Relaxed structures: WTe2

A second layer was laid on a sheet of WTe2, in different stackings. The atoms and the in-plane lattice relaxed, and the threefold axis kept the layers from sliding.

A sheet of WTe2, relaxed in rev-vdW-DF2 (Quantum ESPRESSO):
3
Lattice="3.5463 0 0 -1.7731 3.0712 0 0 0 16.6237" pbc="T T F"
Te 1.773 1.024 6.49
W 0 2.047 8.312
Te 1.773 1.024 10.134

A sheet of WTe2, two layers, parallel, Te over Te, relaxed in rev-vdW-DF2 (Quantum ESPRESSO):
6
Lattice="3.5456 0 0 -1.7728 3.0706 0 0 0 23.9756" pbc="T T F"
Te 0 0 6.238
W 1.773 1.024 8.06
Te 0 0 9.885
Te 0 0 14.09
W 1.773 1.024 15.915
Te 0 0 17.738

A sheet of WTe2, two layers, parallel, Te over a hollow, relaxed in rev-vdW-DF2 (Quantum ESPRESSO):
6
Lattice="3.5499 0 0 -1.7749 3.0743 0 0 0 23.2756" pbc="T T F"
Te 0 0 6.259
W 1.775 1.025 8.081
Te 0 0 9.903
Te 0 2.05 13.372
W 0 0 15.196
Te 0 2.05 17.016

A sheet of WTe2, two layers, turned 180°, Te over W, relaxed in rev-vdW-DF2 (Quantum ESPRESSO):
6
Lattice="3.5475 0 0 -1.7737 3.0722 0 0 0 23.2756" pbc="T T F"
Te 0 0 6.278
W 1.774 1.024 8.099
Te 0 0 9.925
Te 1.774 1.024 13.351
W 0 0 15.176
Te 1.774 1.024 16.998

A sheet of WTe2, two layers, turned 180°, Te over a hollow, relaxed in rev-vdW-DF2 (Quantum ESPRESSO):
6
Lattice="3.5504 0 0 -1.7752 3.0747 0 0 0 23.2756" pbc="T T F"
Te 0 0 6.178
W 1.775 1.025 7.999
Te 0 0 9.821
Te 0 2.05 13.454
W 1.775 1.025 15.276
Te 0 2.05 17.097
